Relaxed structures: Ca3MgIn12

One point defect at a time was put into Ca3MgIn12: Ca vacancy (site 1 of 2); Ca interstitial. The perfect cell has 32 atoms. Its lattice was held, and the atoms relaxed.

Ca3MgIn12 (P4/mmm), relaxed in r2SCAN:
{"group": "P4/mmm", "cell": {"a": 4.714, "c": 18.27}, "sites": [["Ca", "1a", 0, 0, 0], ["Ca", "2g", 0, 0, 0.2558], ["In", "1c", 0.5, 0.5, 0], ["In", "1d", 0.5, 0.5, 0.5], ["In", "2h", 0.5, 0.5, 0.2518], ["In", "4i", 0, 0.5, 0.1273], ["In", "4i", 0, 0.5, 0.3834], ["Mg", "1b", 0, 0, 0.5]]}

Ca3MgIn12 (P4/mmm), relaxed in PBEsol:
{"group": "P4/mmm", "cell": {"a": 4.674, "c": 18.072}, "sites": [["Ca", "1a", 0, 0, 0], ["Ca", "2g", 0, 0, 0.2548], ["In", "1c", 0.5, 0.5, 0], ["In", "1d", 0.5, 0.5, 0.5], ["In", "2h", 0.5, 0.5, 0.2516], ["In", "4i", 0, 0.5, 0.1269], ["In", "4i", 0, 0.5, 0.3821], ["Mg", "1b", 0, 0, 0.5]]}

Ca3MgIn12 (P4/mmm), relaxed in r2SCAN+SOC:
{"group": "P4/mmm", "cell": {"a": 4.712, "c": 18.264}, "sites": [["Ca", "1a", 0, 0, 0], ["Ca", "2g", 0, 0, 0.2559], ["In", "1c", 0.5, 0.5, 0], ["In", "1d", 0.5, 0.5, 0.5], ["In", "2h", 0.5, 0.5, 0.2517], ["In", "4i", 0, 0.5, 0.1274], ["In", "4i", 0, 0.5, 0.3834], ["Mg", "1b", 0, 0, 0.5]]}

A neutral Ca vacancy (site 1 of 2) in Ca3MgIn12 (P4/mmm), 32-atom cell, relaxed in r2SCAN:
{"group": "I4/mmm", "cell": {"a": 6.667, "c": 36.54}, "sites": [["Ca", "2b", 0, 0, 0.5], ["Ca", "4e", 0, 0, 0.1275], ["Ca", "4e", 0, 0, 0.3756], ["In", "4c", 0, 0.5, 0], ["In", "4d", 0, 0.5, 0.25], ["In", "8g", 0, 0.5, 0.1254], ["In", "16m", 0.2394, 0.2394, 0.0601], ["In", "16m", 0.2469, 0.2469, 0.3092], ["Mg", "4e", 0, 0, 0.2486]]}

A neutral Ca vacancy (site 1 of 2) in Ca3MgIn12 (P4/mmm), 32-atom cell, relaxed in PBEsol:
{"group": "I4/mmm", "cell": {"a": 6.61, "c": 36.145}, "sites": [["Ca", "2b", 0, 0, 0.5], ["Ca", "4e", 0, 0, 0.1269], ["Ca", "4e", 0, 0, 0.3758], ["In", "4c", 0, 0.5, 0], ["In", "4d", 0, 0.5, 0.25], ["In", "8g", 0, 0.5, 0.1251], ["In", "16m", 0.2402, 0.2402, 0.0601], ["In", "16m", 0.2474, 0.2474, 0.3099], ["Mg", "4e", 0, 0, 0.2489]]}

A neutral Ca vacancy (site 1 of 2) in Ca3MgIn12 (P4/mmm), 32-atom cell, relaxed in r2SCAN+SOC:
{"group": "I4/mmm", "cell": {"a": 6.663, "c": 36.528}, "sites": [["Ca", "2b", 0, 0, 0.5], ["Ca", "4e", 0, 0, 0.1275], ["Ca", "4e", 0, 0, 0.3756], ["In", "4c", 0, 0.5, 0], ["In", "4d", 0, 0.5, 0.25], ["In", "8g", 0, 0.5, 0.1254], ["In", "16m", 0.2393, 0.2393, 0.0601], ["In", "16m", 0.2468, 0.2468, 0.3092], ["Mg", "4e", 0, 0, 0.2486]]}

A neutral Ca interstitial in Ca3MgIn12 (P4/mmm), 32-atom cell, relaxed in r2SCAN:
{"group": "C2/m", "cell": {"a": 9.428, "b": 9.428, "c": 18.869, "beta": 104.47}, "sites": [["Ca", "2d", 0, 0.5, 0.5], ["Ca", "4i", 0.0903, 0.5, 0.7623], ["Ca", "4i", 0.1012, 0, 0.7478], ["Ca", "4i", 0.2472, 0.5, 0.9939], ["In", "4f", 0.25, 0.25, 0.5], ["In", "4g", 0, 0.2491, 0], ["In", "4i", 0.0697, 0, 0.1241], ["In", "4i", 0.0853, 0.5, 0.1202], ["In", "4i", 0.2333, 0.5, 0.3836], ["In", "4i", 0.2428, 0, 0.3531], ["In", "8j", 0.0342, 0.2634, 0.6322], ["In", "8j", 0.1483, 0.249, 0.2457], ["In", "8j", 0.1738, 0.242, 0.8776], ["Mg", "4i", 0.0671, 0, 0.4448]]}

A neutral Ca interstitial in Ca3MgIn12 (P4/mmm), 32-atom cell, relaxed in PBEsol:
{"group": "C2/m", "cell": {"a": 9.347, "b": 9.347, "c": 18.667, "beta": 104.5}, "sites": [["Ca", "2d", 0, 0.5, 0.5], ["Ca", "4i", 0.0946, 0.5, 0.7631], ["Ca", "4i", 0.1038, 0, 0.7487], ["Ca", "4i", 0.2477, 0.5, 0.9944], ["In", "4f", 0.25, 0.25, 0.5], ["In", "4g", 0, 0.2489, 0], ["In", "4i", 0.069, 0, 0.1238], ["In", "4i", 0.0825, 0.5, 0.1197], ["In", "4i", 0.225, 0.5, 0.3809], ["In", "4i", 0.2391, 0, 0.3527], ["In", "8j", 0.0388, 0.2638, 0.633], ["In", "8j", 0.1453, 0.2504, 0.2451], ["In", "8j", 0.1757, 0.2428, 0.878], ["Mg", "4i", 0.0606, 0, 0.4432]]}

A neutral Ca interstitial in Ca3MgIn12 (P4/mmm), 32-atom cell, relaxed in r2SCAN+SOC:
{"group": "C2/m", "cell": {"a": 9.423, "b": 9.423, "c": 18.862, "beta": 104.47}, "sites": [["Ca", "2d", 0, 0.5, 0.5], ["Ca", "4i", 0.09, 0.5, 0.7623], ["Ca", "4i", 0.1011, 0, 0.7477], ["Ca", "4i", 0.2472, 0.5, 0.9939], ["In", "4f", 0.25, 0.25, 0.5], ["In", "4g", 0, 0.2491, 0], ["In", "4i", 0.0697, 0, 0.1241], ["In", "4i", 0.0855, 0.5, 0.1202], ["In", "4i", 0.2338, 0.5, 0.3837], ["In", "4i", 0.243, 0, 0.3531], ["In", "8j", 0.034, 0.2634, 0.6322], ["In", "8j", 0.1485, 0.249, 0.2457], ["In", "8j", 0.1737, 0.242, 0.8776], ["Mg", "4i", 0.0677, 0, 0.4449]]}
